Relaxed structures: PdSeS

The amount of N in PdSeS was varied, by putting it in place of one S atom in cells of 24 and 12 atoms. In each cell the atoms and the lattice relaxed.

PdSeS (P212121), relaxed in PBEsol (VASP):
{"group": "P2_12_12_1", "cell": {"a": 5.594, "b": 5.702, "c": 7.55}, "sites": [["Pd", "4a", 0.021, 0.5082, 0.498], ["S", "4a", 0.0939, 0.3825, 0.9169], ["Se", "4a", 0.1254, 0.1145, 0.4036]]}

N substituting for S in PdSeS (P212121), 12.5% N, relaxed in PBEsol (VASP):
24
Lattice="-5.5978 5.6727 -0.0234 -5.6133 -5.6875 -0.0079 -5.5777 -0.0166 7.0369" pbc="T T T"
Pd -2.872 2.82 0.031
Pd -5.656 -5.638 0.078
N -7.814 0.659 0.234
Se -6.282 -2.158 0.726
S -2.26 0.637 0.668
Se -6.268 3.427 0.685
Se -10.514 0.625 2.745
Se -4.959 0.615 2.803
S -8.958 -2.191 2.858
S -8.949 3.463 2.869
Pd -11.122 -2.812 3.501
Pd -13.923 -0.076 3.482
Pd -8.321 -0.067 3.546
Pd -11.113 2.863 3.512
S -11.748 -0.659 4.131
Se -7.758 -3.497 4.241
S -6.162 -0.669 4.196
Se -7.734 2.182 4.252
S -10.641 -3.532 6.428
Se -9.089 -0.721 6.411
Se -14.506 -0.529 6.401
S -10.604 2.182 6.361
Pd -11.391 0.043 6.925
Pd -14.033 2.641 6.953

N substituting for S in PdSeS (P212121), 25% N, relaxed in PBEsol (VASP) (doubtful):
12
Lattice="5.5433 0.0037 0.0545 0.0041 5.6219 0.0176 0.0919 0.0303 7.0966" pbc="T T T"
N 3.339 0.654 0.245
Se 4.879 3.445 0.814
Se 0.695 0.633 2.817
S 2.284 3.466 2.94
Pd 0.134 2.86 3.599
Pd 2.886 5.573 3.674
S 5.056 5.001 4.323
Se 3.449 2.193 4.37
S 0.638 2.222 6.47
Se 2.295 5.106 6.611
Pd 5.454 0.105 7.129
Pd 2.819 2.707 7.117
